Trigonal Ca2SCl2 from first principles

The starting structure is a calculated one from the Alexandria database (agm002312349).

How was it computed?
We optimised the atoms and lattice with plane-wave HSE06+D3 in VASP, keeping the symmetry. For comparison we relaxed it with r2SCAN+D3(BJ) (VASP) and the machine-learned potential MACE-MPA-0+D3(BJ).

Computing times, on virtual CPUs of a shared Intel Xeon server
Method | k-points | One run
HSE06+D3 (VASP) | 4×4×4 | 3.9 min on 6 CPUs
r2SCAN+D3(BJ) (VASP) | 8×8×8 | 97 s on 2 CPUs
r2SCAN+D4 (VASP) | 8×8×8 | 4.6 min on 1 CPU
TASK (VASP) | 8×8×8 | 8.9 min on 1 CPU
sX-LDA (VASP) | 4×4×4 | 2 min on 12 CPUs
MACE-MPA-0+D3(BJ) | n/a | under 1 s on 1 CPU
One run is the wall time to compute the 5-atom cell from scratch, at fixed geometry with those k-points, plus any analysis of its bands, orbitals and charges, which differs between methods. Semilocal runs correct the energies, forces and stresses of HSE06+D3 (VASP) for a coarse k-mesh, and a single run's time leaves them out.

The formation energy's elemental references include the S8 molecule. HSE06+D3 (VASP): In tests on layered crystals, this functional mostly had a layer's own lattice within 1%, but put the layers 2 to 3% too far apart. The HSE06+D3 k-mesh is coarse, which can put its gap about 0.05 eV off.

Where are the atoms?
The crystal is trigonal (R-3m). Its primitive cell in extended XYZ format, in Å:
5
Lattice="-4.0589 0 0 2.0295 -3.5151 0 2.0295 1.1717 9.1798" pbc="T T T"
S 0 0 0
Cl 0 0 6.136
Cl 0 -2.343 3.044
Ca -2.029 -1.172 1.641
Ca 2.029 -1.172 7.539

Ca has 3 Cl at 2.73 and 3 S at 2.86 Å.

What is known of its stability?
At 0 K, rev-vdW-DF2 in the program VASP finds no imaginary vibration at the zone centre.

What does the calculation predict?
Property | HSE06+D3 | r2SCAN+D3(BJ) | MACE-MPA-0+D3(BJ)
Band gap (eV) | 4.91 | 4.15 | n/a
Formation energy (eV/atom) | n/a | −2.672 | −2.503
Volume per atom (Å³) | 26.19 | 25.53 | 25.42
Bulk modulus (GPa) | n/a | n/a | 24
Harmonic-mean electron mass (m_e) | n/a | 0.796 | n/a

In HSE06+D3 the gap is indirect; the valence edge is mainly S p; the conduction edge is mainly Ca d.